Relaxed structures: Ba2GaSe

Films of Ba2GaSe were cut with (001) or (100) faces. Each has the bulk's composition, and bare surfaces. Indices refer to the conventional cell of the ordered crystal (Cmcm). The in-plane lattice was held at the bulk's, and all atoms relaxed.

The (001) surface of Ba2GaSe (Cmcm), 9.0 Å film, relaxed in r2SCAN (VASP):
16
Lattice="13.9221 -0.0026 0 -0.8182 4.7051 0 0 0 19.7507" pbc="T T F"
Ba 2.031 0.353 6.156
Se 5.32 0.925 6.47
Ba 8.418 1.464 6.621
Ga 12.812 2.228 6.777
Ga 0.752 2.555 8.275
Ba 4.665 3.235 8.56
Se 8.03 3.82 8.669
Ba 11.361 4.399 8.988
Ba 1.743 0.303 10.763
Se 5.074 0.882 11.082
Ba 8.439 1.468 11.191
Ga 12.352 2.148 11.476
Ga 0.292 2.474 12.974
Ba 4.685 3.238 13.13
Se 7.784 3.777 13.281
Ba 11.073 4.349 13.595

The (001) surface of Ba2GaSe (Cmcm), 9.0 Å film, relaxed in PBEsol (GPAW):
16
Lattice="13.7037 0.0105 0 -0.801 4.6061 0 0 0 19.7507" pbc="T T F"
Ba 1.925 0.335 6.273
Se 5.159 0.897 6.519
Ba 8.237 1.432 6.604
Ga 12.519 2.177 6.756
Ga 0.617 2.48 8.439
Ba 4.575 3.168 8.617
Se 7.846 3.737 8.655
Ba 11.108 4.304 8.967
Ba 1.795 0.312 10.783
Se 5.056 0.879 11.096
Ba 8.328 1.448 11.134
Ga 12.286 2.137 11.312
Ga 0.384 2.439 12.995
Ba 4.666 3.184 13.147
Se 7.744 3.719 13.232
Ba 10.978 4.282 13.478

The (100) surface of Ba2GaSe (Cmcm), 9.4 Å film, relaxed in r2SCAN (VASP):
32
Lattice="27.4316 0 0 0 4.5394 0 0 0 20.0225" pbc="T T F"
Ba 16.053 1.135 6.102
Ba 11.379 3.405 6.102
Se 19.349 1.135 6.457
Se 8.082 3.405 6.457
Ba 22.499 1.135 6.725
Ba 4.933 3.405 6.725
Ga 26.879 1.135 7.089
Ga 0.553 3.405 7.089
Ga 13.018 1.135 7.911
Ga 14.414 3.405 7.911
Ba 8.383 1.135 8.625
Ba 19.048 3.405 8.625
Se 5.076 1.135 8.893
Se 22.355 3.405 8.893
Ba 1.802 1.135 9.53
Ba 25.629 3.405 9.53
Ba 15.518 1.135 10.493
Ba 11.914 3.405 10.493
Se 18.792 1.135 11.13
Se 8.64 3.405 11.13
Ba 22.099 1.135 11.397
Ba 5.333 3.405 11.397
Ga 26.733 1.135 12.111
Ga 0.698 3.405 12.111
Ga 13.163 1.135 12.933
Ga 14.268 3.405 12.933
Ba 8.783 1.135 13.297
Ba 18.649 3.405 13.297
Se 5.634 1.135 13.565
Se 21.798 3.405 13.565
Ba 2.337 1.135 13.92
Ba 25.095 3.405 13.92

The (100) surface of Ba2GaSe (Cmcm), 9.4 Å film, relaxed in PBEsol (GPAW):
32
Lattice="27.0057 0 0 0 4.5321 0 0 0 20.0225" pbc="T T F"
Ba 15.809 1.133 6.169
Ba 11.197 3.399 6.169
Se 19.016 1.133 6.507
Se 7.99 3.399 6.507
Ba 22.129 1.133 6.776
Ba 4.877 3.399 6.776
Ga 26.433 1.133 7.167
Ga 0.573 3.399 7.167
Ga 12.799 1.133 7.989
Ga 14.207 3.399 7.989
Ba 8.278 1.133 8.665
Ba 18.728 3.399 8.665
Se 5.026 1.133 8.896
Se 21.98 3.399 8.896
Ba 1.81 1.133 9.536
Ba 25.196 3.399 9.536
Ba 15.313 1.133 10.486
Ba 11.693 3.399 10.486
Se 18.528 1.133 11.127
Se 8.477 3.399 11.127
Ba 21.781 1.133 11.358
Ba 5.225 3.399 11.358
Ga 26.302 1.133 12.034
Ga 0.704 3.399 12.034
Ga 12.93 1.133 12.856
Ga 14.075 3.399 12.856
Ba 8.626 1.133 13.247
Ba 18.38 3.399 13.247
Se 5.513 1.133 13.515
Se 21.492 3.399 13.515
Ba 2.306 1.133 13.853
Ba 24.7 3.399 13.853
